Relaxed structures: C4H6O

In C4H6O, every O atom was replaced by S or Se. Each began in the structure of C4H6O, and the atoms and the lattice relaxed within its symmetry.

C4H6O (C2/c), relaxed in r2SCAN+D3(BJ) (our DFT code) (doubtful: two programs disagree under rVV10):
{"group": "C2/c", "cell": {"a": 14.63, "b": 8.923, "c": 8.415, "beta": 93.67}, "sites": [["C", "4e", 0, 0.2247, 0.75], ["C", "4e", 0, 0.4639, 0.75], ["C", "8f", 0.0446, 0.3476, 0.6492], ["C", "8f", 0.1281, 0.1404, 0.1463], ["C", "8f", 0.1653, 0.295, 0.1095], ["C", "8f", 0.1688, 0.1605, 0.3201], ["C", "8f", 0.2103, 0.314, 0.276], ["H", "8f", 0.0212, 0.3532, 0.5237], ["H", "8f", 0.0491, 0.1544, 0.8181], ["H", "8f", 0.0539, 0.1299, 0.129], ["H", "8f", 0.1169, 0.1701, 0.4066], ["H", "8f", 0.1191, 0.3541, 0.6586], ["H", "8f", 0.1604, 0.0529, 0.0787], ["H", "8f", 0.1883, 0.4118, 0.3412], ["H", "8f", 0.2151, 0.184, 0.7256], ["H", "8f", 0.2188, 0.0761, 0.3601], ["O", "4e", 0, 0.4006, 0.25], ["O", "8f", 0.1627, 0.3716, 0.9912]]}

C4H6O (C2/c), relaxed in rVV10 (our DFT code) (doubtful: two programs disagree under rVV10):
{"group": "C2/c", "cell": {"a": 14.733, "b": 8.863, "c": 8.414, "beta": 93.74}, "sites": [["C", "4e", 0, 0.2173, 0.75], ["C", "4e", 0, 0.4596, 0.75], ["C", "8f", 0.0445, 0.3418, 0.6485], ["C", "8f", 0.1272, 0.1383, 0.146], ["C", "8f", 0.165, 0.2948, 0.1104], ["C", "8f", 0.1676, 0.1573, 0.3213], ["C", "8f", 0.2096, 0.3127, 0.2784], ["H", "8f", 0.0211, 0.3475, 0.522], ["H", "8f", 0.0491, 0.146, 0.8184], ["H", "8f", 0.053, 0.1282, 0.1282], ["H", "8f", 0.1155, 0.1668, 0.408], ["H", "8f", 0.119, 0.3482, 0.6582], ["H", "8f", 0.1592, 0.0495, 0.0777], ["H", "8f", 0.1878, 0.4116, 0.3446], ["H", "8f", 0.2158, 0.186, 0.7224], ["H", "8f", 0.2173, 0.0713, 0.3614], ["O", "4e", 0, 0.4027, 0.25], ["O", "8f", 0.1631, 0.3733, 0.9912]]}

C4H6O (C2/c), relaxed in LDA (VASP):
{"group": "C2/c", "cell": {"a": 13.903, "b": 8.647, "c": 8.081, "beta": 93.59}, "sites": [["C", "4e", 0, 0.2179, 0.75], ["C", "4e", 0, 0.4621, 0.75], ["C", "8f", 0.0457, 0.344, 0.6446], ["C", "8f", 0.1264, 0.1384, 0.1462], ["C", "8f", 0.1649, 0.2971, 0.1095], ["C", "8f", 0.1693, 0.1583, 0.3257], ["C", "8f", 0.2124, 0.316, 0.2805], ["H", "8f", 0.0207, 0.3505, 0.5118], ["H", "8f", 0.0474, 0.1263, 0.1277], ["H", "8f", 0.0526, 0.144, 0.8207], ["H", "8f", 0.1143, 0.1682, 0.4176], ["H", "8f", 0.1252, 0.3521, 0.6532], ["H", "8f", 0.1615, 0.048, 0.0739], ["H", "8f", 0.1901, 0.4185, 0.3508], ["H", "8f", 0.208, 0.1816, 0.7231], ["H", "8f", 0.2226, 0.0697, 0.368], ["O", "4e", 0, 0.3967, 0.25], ["O", "8f", 0.163, 0.3768, 0.9851]]}

C4H6O (C2/c), relaxed in SCAN+rVV10 (VASP):
{"group": "C2/c", "cell": {"a": 14.399, "b": 8.782, "c": 8.296, "beta": 93.37}, "sites": [["C", "4e", 0, 0.2213, 0.75], ["C", "4e", 0, 0.4634, 0.75], ["C", "8f", 0.0445, 0.3462, 0.6466], ["C", "8f", 0.1274, 0.1376, 0.1442], ["C", "8f", 0.1646, 0.2945, 0.1068], ["C", "8f", 0.1686, 0.1587, 0.3198], ["C", "8f", 0.2104, 0.3146, 0.2741], ["H", "8f", 0.0204, 0.352, 0.5194], ["H", "8f", 0.0503, 0.1498, 0.8179], ["H", "8f", 0.0519, 0.1261, 0.1273], ["H", "8f", 0.1158, 0.1685, 0.4079], ["H", "8f", 0.1203, 0.3532, 0.6548], ["H", "8f", 0.1608, 0.049, 0.0755], ["H", "8f", 0.1882, 0.4142, 0.3406], ["H", "8f", 0.2137, 0.1833, 0.7291], ["H", "8f", 0.2198, 0.0734, 0.3604], ["O", "4e", 0, 0.398, 0.25], ["O", "8f", 0.162, 0.3724, 0.9858]]}

C4H6O (C2/c), relaxed in HSE06+D3(BJ) (our DFT code):
{"group": "C2/c", "cell": {"a": 15.232, "b": 8.988, "c": 8.527, "beta": 93.98}, "sites": [["C", "4e", 0, 0.222, 0.75], ["C", "4e", 0, 0.459, 0.75], ["C", "8f", 0.0426, 0.3434, 0.6512], ["C", "8f", 0.1305, 0.1431, 0.1481], ["C", "8f", 0.1667, 0.2959, 0.1124], ["C", "8f", 0.1694, 0.1622, 0.3193], ["C", "8f", 0.2097, 0.3137, 0.277], ["H", "8f", 0.0201, 0.349, 0.5271], ["H", "8f", 0.0471, 0.1522, 0.8175], ["H", "8f", 0.0592, 0.134, 0.1306], ["H", "8f", 0.1142, 0.3494, 0.6616], ["H", "8f", 0.1196, 0.172, 0.404], ["H", "8f", 0.1611, 0.056, 0.0814], ["H", "8f", 0.1886, 0.4108, 0.341], ["H", "8f", 0.2172, 0.0781, 0.3589], ["H", "8f", 0.2187, 0.1852, 0.7235], ["O", "4e", 0, 0.4074, 0.25], ["O", "8f", 0.1641, 0.3722, 0.9969]]}

C4H6S (C2/c), relaxed in r2SCAN+D3(BJ) (our DFT code) (doubtful: two programs disagree under rVV10):
{"group": "C2/c", "cell": {"a": 19.754, "b": 7.342, "c": 9.577, "beta": 101.43}, "sites": [["C", "4e", 0, 0.1688, 0.75], ["C", "4e", 0, 0.4605, 0.75], ["C", "8f", 0.0279, 0.3192, 0.6628], ["C", "8f", 0.1385, 0.0693, 0.1303], ["C", "8f", 0.1662, 0.0854, 0.293], ["C", "8f", 0.1731, 0.2487, 0.114], ["C", "8f", 0.2163, 0.2357, 0.2621], ["H", "8f", 0.0049, 0.3253, 0.549], ["H", "8f", 0.0398, 0.0834, 0.8126], ["H", "8f", 0.083, 0.0632, 0.0891], ["H", "8f", 0.084, 0.3265, 0.6738], ["H", "8f", 0.1272, 0.1415, 0.3467], ["H", "8f", 0.1636, 0.0414, 0.5836], ["H", "8f", 0.1895, 0.0355, 0.8481], ["H", "8f", 0.2225, 0.3594, 0.3262], ["H", "8f", 0.2324, 0.32, 0.7399], ["S", "4e", 0, 0.3189, 0.25], ["S", "8f", 0.1593, 0.4076, 0.9948]]}

C4H6S (C2/c), relaxed in rVV10 (our DFT code) (doubtful: two programs disagree under rVV10):
{"group": "C2/c", "cell": {"a": 19.764, "b": 7.345, "c": 9.487, "beta": 102.08}, "sites": [["C", "4e", 0, 0.1659, 0.75], ["C", "4e", 0, 0.4589, 0.75], ["C", "8f", 0.028, 0.3171, 0.6617], ["C", "8f", 0.1377, 0.0727, 0.1334], ["C", "8f", 0.1666, 0.0891, 0.299], ["C", "8f", 0.1733, 0.2518, 0.1165], ["C", "8f", 0.2169, 0.24, 0.2678], ["H", "8f", 0.0045, 0.3226, 0.5455], ["H", "8f", 0.0401, 0.0799, 0.8144], ["H", "8f", 0.0815, 0.0693, 0.0922], ["H", "8f", 0.0845, 0.3243, 0.6734], ["H", "8f", 0.1277, 0.1451, 0.3541], ["H", "8f", 0.1617, 0.0407, 0.5859], ["H", "8f", 0.1904, 0.0326, 0.8549], ["H", "8f", 0.2228, 0.365, 0.3328], ["H", "8f", 0.2312, 0.3156, 0.7318], ["S", "4e", 0, 0.3188, 0.25], ["S", "8f", 0.1594, 0.4107, 0.9938]]}

C4H6S (C2/c), relaxed in LDA (VASP):
{"group": "C2/c", "cell": {"a": 18.809, "b": 7.12, "c": 9.155, "beta": 101.28}, "sites": [["C", "4e", 0, 0.1653, 0.75], ["C", "4e", 0, 0.4634, 0.75], ["C", "8f", 0.0274, 0.3193, 0.6566], ["C", "8f", 0.1378, 0.068, 0.1285], ["C", "8f", 0.1666, 0.0846, 0.2973], ["C", "8f", 0.1743, 0.2511, 0.1116], ["C", "8f", 0.2189, 0.2383, 0.2654], ["H", "8f", 0.0017, 0.325, 0.5362], ["H", "8f", 0.043, 0.0757, 0.8135], ["H", "8f", 0.0788, 0.0616, 0.0849], ["H", "8f", 0.0868, 0.3277, 0.6628], ["H", "8f", 0.1247, 0.1443, 0.3532], ["H", "8f", 0.1644, 0.0483, 0.5791], ["H", "8f", 0.191, 0.0415, 0.8568], ["H", "8f", 0.2258, 0.3672, 0.3342], ["H", "8f", 0.2262, 0.3204, 0.7354], ["S", "4e", 0, 0.3092, 0.25], ["S", "8f", 0.1599, 0.4147, 0.987]]}

C4H6S (C2/c), relaxed in SCAN+rVV10 (VASP):
{"group": "C2/c", "cell": {"a": 19.474, "b": 7.267, "c": 9.521, "beta": 101.58}, "sites": [["C", "4e", 0, 0.1661, 0.75], ["C", "4e", 0, 0.4602, 0.75], ["C", "8f", 0.0283, 0.3179, 0.6627], ["C", "8f", 0.1383, 0.0662, 0.1289], ["C", "8f", 0.1663, 0.0828, 0.2925], ["C", "8f", 0.1729, 0.2479, 0.1128], ["C", "8f", 0.2169, 0.2349, 0.2616], ["H", "8f", 0.0052, 0.3241, 0.5479], ["H", "8f", 0.0403, 0.0796, 0.8134], ["H", "8f", 0.0819, 0.0589, 0.0871], ["H", "8f", 0.0854, 0.3253, 0.6744], ["H", "8f", 0.1267, 0.1395, 0.3462], ["H", "8f", 0.1642, 0.0451, 0.582], ["H", "8f", 0.1901, 0.0392, 0.8485], ["H", "8f", 0.223, 0.3599, 0.3264], ["H", "8f", 0.2309, 0.3208, 0.7406], ["S", "4e", 0, 0.3176, 0.25], ["S", "8f", 0.1583, 0.4081, 0.9933]]}

C4H6S (C2/c), relaxed in HSE06+D3(BJ) (our DFT code):
{"group": "C2/c", "cell": {"a": 20.196, "b": 7.414, "c": 9.599, "beta": 102.11}, "sites": [["C", "4e", 0, 0.1749, 0.75], ["C", "4e", 0, 0.463, 0.75], ["C", "8f", 0.0271, 0.3231, 0.6636], ["C", "8f", 0.1383, 0.0749, 0.1317], ["C", "8f", 0.166, 0.089, 0.294], ["C", "8f", 0.173, 0.251, 0.1163], ["C", "8f", 0.2149, 0.2375, 0.2651], ["H", "8f", 0.0044, 0.3289, 0.5497], ["H", "8f", 0.039, 0.0902, 0.8129], ["H", "8f", 0.082, 0.3302, 0.6758], ["H", "8f", 0.0838, 0.0714, 0.0907], ["H", "8f", 0.1279, 0.1432, 0.3478], ["H", "8f", 0.162, 0.0352, 0.5841], ["H", "8f", 0.1889, 0.0313, 0.8484], ["H", "8f", 0.2207, 0.3597, 0.3295], ["H", "8f", 0.2348, 0.3169, 0.7356], ["S", "4e", 0, 0.3194, 0.25], ["S", "8f", 0.1611, 0.4063, 0.9963]]}

C4H6Se (C2/c), relaxed in r2SCAN+D3(BJ) (our DFT code) (doubtful: two programs disagree under rVV10):
{"group": "C2/c", "cell": {"a": 20.308, "b": 7.431, "c": 9.7, "beta": 100.33}, "sites": [["C", "4e", 0, 0.1754, 0.75], ["C", "4e", 0, 0.4627, 0.75], ["C", "8f", 0.0268, 0.3241, 0.6625], ["C", "8f", 0.1433, 0.0559, 0.127], ["C", "8f", 0.1675, 0.0691, 0.2878], ["C", "8f", 0.1747, 0.2373, 0.1159], ["C", "8f", 0.2152, 0.223, 0.2609], ["H", "8f", 0.0044, 0.3294, 0.5511], ["H", "8f", 0.0387, 0.0913, 0.8101], ["H", "8f", 0.0812, 0.3311, 0.6703], ["H", "8f", 0.0901, 0.0442, 0.0845], ["H", "8f", 0.1279, 0.1195, 0.3396], ["H", "8f", 0.1705, 0.0488, 0.5809], ["H", "8f", 0.1906, 0.0498, 0.8413], ["H", "8f", 0.2198, 0.3433, 0.3263], ["H", "8f", 0.2344, 0.3289, 0.7412], ["Se", "4e", 0, 0.2997, 0.25], ["Se", "8f", 0.1577, 0.4142, 0.9936]]}

C4H6Se (C2/c), relaxed in rVV10 (our DFT code) (doubtful: two programs disagree under rVV10):
{"group": "C2/c", "cell": {"a": 20.306, "b": 7.434, "c": 9.591, "beta": 100.79}, "sites": [["C", "4e", 0, 0.1644, 0.75], ["C", "4e", 0, 0.4529, 0.75], ["C", "8f", 0.0272, 0.3138, 0.6616], ["C", "8f", 0.1421, 0.0618, 0.1344], ["C", "8f", 0.1681, 0.0782, 0.2977], ["C", "8f", 0.1747, 0.2418, 0.1198], ["C", "8f", 0.2164, 0.2303, 0.2671], ["H", "8f", 0.0046, 0.3187, 0.5475], ["H", "8f", 0.0389, 0.0797, 0.8123], ["H", "8f", 0.082, 0.3208, 0.6704], ["H", "8f", 0.0879, 0.0534, 0.0932], ["H", "8f", 0.1292, 0.1314, 0.3515], ["H", "8f", 0.1675, 0.0476, 0.5878], ["H", "8f", 0.1915, 0.0412, 0.8529], ["H", "8f", 0.2216, 0.3528, 0.3323], ["H", "8f", 0.2329, 0.3234, 0.7335], ["Se", "4e", 0, 0.3063, 0.25], ["Se", "8f", 0.1566, 0.4183, 0.9918]]}

C4H6Se (C2/c), relaxed in LDA (VASP):
{"group": "C2/c", "cell": {"a": 19.281, "b": 7.229, "c": 9.264, "beta": 99.82}, "sites": [["C", "4e", 0, 0.1724, 0.75], ["C", "4e", 0, 0.4648, 0.75], ["C", "8f", 0.027, 0.3242, 0.657], ["C", "8f", 0.1434, 0.0526, 0.1266], ["C", "8f", 0.1676, 0.0656, 0.2935], ["C", "8f", 0.1755, 0.2386, 0.1162], ["C", "8f", 0.2169, 0.2248, 0.2668], ["H", "8f", 0.0026, 0.3284, 0.5387], ["H", "8f", 0.0417, 0.0845, 0.8114], ["H", "8f", 0.0848, 0.3326, 0.6606], ["H", "8f", 0.0868, 0.0386, 0.0811], ["H", "8f", 0.1245, 0.1169, 0.3474], ["H", "8f", 0.1729, 0.0556, 0.5777], ["H", "8f", 0.1922, 0.0578, 0.8509], ["H", "8f", 0.2211, 0.3495, 0.3372], ["H", "8f", 0.2287, 0.3277, 0.7334], ["Se", "4e", 0, 0.29, 0.25], ["Se", "8f", 0.1572, 0.4211, 0.9883]]}

C4H6Se (C2/c), relaxed in SCAN+rVV10 (VASP):
{"group": "C2/c", "cell": {"a": 19.964, "b": 7.379, "c": 9.648, "beta": 100.13}, "sites": [["C", "4e", 0, 0.1702, 0.75], ["C", "4e", 0, 0.459, 0.75], ["C", "8f", 0.0287, 0.3198, 0.6643], ["C", "8f", 0.1423, 0.055, 0.1287], ["C", "8f", 0.1671, 0.0694, 0.2898], ["C", "8f", 0.1741, 0.2371, 0.1164], ["C", "8f", 0.2156, 0.2232, 0.2612], ["H", "8f", 0.0074, 0.3253, 0.5514], ["H", "8f", 0.0387, 0.0854, 0.8125], ["H", "8f", 0.0842, 0.3271, 0.6754], ["H", "8f", 0.088, 0.0433, 0.0867], ["H", "8f", 0.127, 0.1213, 0.3425], ["H", "8f", 0.1698, 0.0511, 0.5822], ["H", "8f", 0.1905, 0.0504, 0.844], ["H", "8f", 0.2206, 0.3449, 0.3267], ["H", "8f", 0.2332, 0.3296, 0.7417], ["Se", "4e", 0, 0.3013, 0.25], ["Se", "8f", 0.1565, 0.415, 0.993]]}

C4H6Se (C2/c), relaxed in HSE06+D3(BJ) (our DFT code):
{"group": "C2/c", "cell": {"a": 20.551, "b": 7.469, "c": 9.709, "beta": 100.78}, "sites": [["C", "4e", 0, 0.1779, 0.75], ["C", "4e", 0, 0.4631, 0.75], ["C", "8f", 0.0262, 0.3251, 0.663], ["C", "8f", 0.1428, 0.0596, 0.1271], ["C", "8f", 0.167, 0.0708, 0.2874], ["C", "8f", 0.1742, 0.2391, 0.1168], ["C", "8f", 0.2141, 0.2232, 0.262], ["H", "8f", 0.0038, 0.3302, 0.5516], ["H", "8f", 0.0383, 0.0941, 0.8102], ["H", "8f", 0.0799, 0.3321, 0.6715], ["H", "8f", 0.09, 0.0495, 0.0848], ["H", "8f", 0.1281, 0.12, 0.3395], ["H", "8f", 0.169, 0.0444, 0.5798], ["H", "8f", 0.1897, 0.0482, 0.8401], ["H", "8f", 0.2187, 0.342, 0.3283], ["H", "8f", 0.2361, 0.3279, 0.74], ["Se", "4e", 0, 0.3017, 0.25], ["Se", "8f", 0.1589, 0.4137, 0.9941]]}
